Computed properties of SrEuPt2Ge6 (Amm2)

SrEuPt2Ge6 was built from BaPtGe3 (I4mm) by replacing 50% of the Ba by Sr in an ordered pattern, then replacing Ba by Eu.

PBEsol: plane-wave DFT (our DFT code), gave the structure
HSE06: hybrid DFT (our DFT code), relaxed for itself
PBEsol+U: plane-wave DFT (VASP; U = 6 eV on Eu f), at the PBEsol geometry

Computing times, on virtual CPUs of a shared AMD EPYC server
Method | k-points | One run
PBEsol (our DFT code) | 6×6×5 | 2.6 min on 1 CPU
PBEsol+U (VASP) | 6×6×5 | not given
r2SCAN (our DFT code) | 6×6×5 | 2.3 min on 2 CPUs
MS-PBEl (VASP) | 6×6×5 | not given
HSE06 (our DFT code) | 6×6×5 | 2.9 min on 16 CPUs
HISS (our DFT code) | 6×6×5 | 2.4 min on 16 CPUs
One run is the wall time to compute the 10-atom cell from scratch, at fixed geometry with those k-points, plus any analysis of its bands, orbitals and charges, which differs between methods.

PBEsol: Without U the 4f levels lie too near the Fermi level. HSE06: An open 4f shell can settle in one of several states, which need not be the lowest. PBEsol+U: An open 4f shell can settle in one of several states. HSE06 tends to make a metal's bands too wide and its moments too large, so a GGA is often nearer to measurement. The density of states is a broadened average over interpolated bands, and can be 20% or more from the value at the Fermi level itself. Bulk SrEuPt2Ge6 was computed with parallel spins. At its relaxed geometry under PBEsol, the lower of two antiparallel starts ends within 15 meV per magnetic atom, so the true order is left open.

The crystal is orthorhombic (Amm2). Its primitive cell in POSCAR format:
SrEuPt2Ge6
1.0
4.9968 0 -3.1666
4.9968 0 3.1666
0 -6.301 0
Ge Sr Eu Pt
6 1 1 2
Direct
0.5989 0.5989 0
0.0974 0.0974 0.5
0.9964 0.4932 0.2518
0.4932 0.9964 0.7482
0.4932 0.9964 0.2518
0.9964 0.4932 0.7482
0.9992 0.9992 0
0.5053 0.5053 0.5
0.8538 0.8538 0.5
0.3549 0.3549 0

Property | PBEsol | HSE06 | PBEsol+U
Formation energy (eV/atom) | −0.702 | −0.684 | n/a
Spin moment per atom (μB) | 0.68 | 0.70 | 0.70
Volume per atom (Å³) | 19.94 | 20.40 | n/a
Bulk modulus (GPa) | 94 | n/a | n/a
Density of states at E_F (states/eV per atom) | 0.49 | 0.28 | 0.31

It has no band gap in PBEsol. It has none in HSE06 or HISS either.

At 0 K, PBEsol finds no imaginary vibration at the zone centre.